Relaxed structures: NdCuAl

In NdCuAl, every Cu atom was replaced by Zn, Ag or Au. Each began in the structure of NdCuAl, and the atoms and the lattice relaxed within its symmetry.

NdCuAl (P-62m), spin-polarized, relaxed in PBEsol (VASP):
{"group": "P-62m", "cell": {"a": 7.002, "c": 4.099}, "sites": [["Al", "3g", 0, 0.7696, 0.5], ["Cu", "1a", 0, 0, 0], ["Cu", "2d", "1/3", "2/3", 0.5], ["Nd", "3f", 0, 0.4246, 0]]}

NdCuAl (P-62m), spin-polarized, relaxed in r2SCAN (VASP):
{"group": "P-62m", "cell": {"a": 7.148, "c": 4.107}, "sites": [["Al", "3g", 0, 0.7735, 0.5], ["Cu", "1a", 0, 0, 0], ["Cu", "2d", "1/3", "2/3", 0.5], ["Nd", "3f", 0, 0.4221, 0]]}

NdZnAl (P-62m), spin-polarized, relaxed in r2SCAN (VASP):
{"group": "P-62m", "cell": {"a": 7.251, "c": 4.305}, "sites": [["Al", "3g", 0, 0.7675, 0.5], ["Nd", "3f", 0, 0.4193, 0], ["Zn", "1a", 0, 0, 0], ["Zn", "2d", "1/3", "2/3", 0.5]]}

NdAuAl (P-62m), spin-polarized, relaxed in r2SCAN (VASP):
{"group": "P-62m", "cell": {"a": 7.395, "c": 4.228}, "sites": [["Al", "3g", 0, 0.7712, 0.5], ["Au", "1a", 0, 0, 0], ["Au", "2d", "1/3", "2/3", 0.5], ["Nd", "3f", 0, 0.423, 0]]}

NdAuAl (P-62m), held on the lattice of NdCuAl, spin-polarized, relaxed in PBEsol (VASP):
{"group": "P-62m", "cell": {"a": 7.002, "c": 4.099}, "sites": [["Al", "3g", 0, 0.7655, 0.5], ["Au", "1a", 0, 0, 0], ["Au", "2d", "1/3", "2/3", 0.5], ["Nd", "3f", 0, 0.4283, 0]]}

NdAuAl (P-62m), held on the lattice of NdCuAl, spin-polarized, relaxed in r2SCAN (VASP):
{"group": "P-62m", "cell": {"a": 7.148, "c": 4.106}, "sites": [["Al", "3g", 0, 0.7679, 0.5], ["Au", "1a", 0, 0, 0], ["Au", "2d", "1/3", "2/3", 0.5], ["Nd", "3f", 0, 0.4254, 0]]}
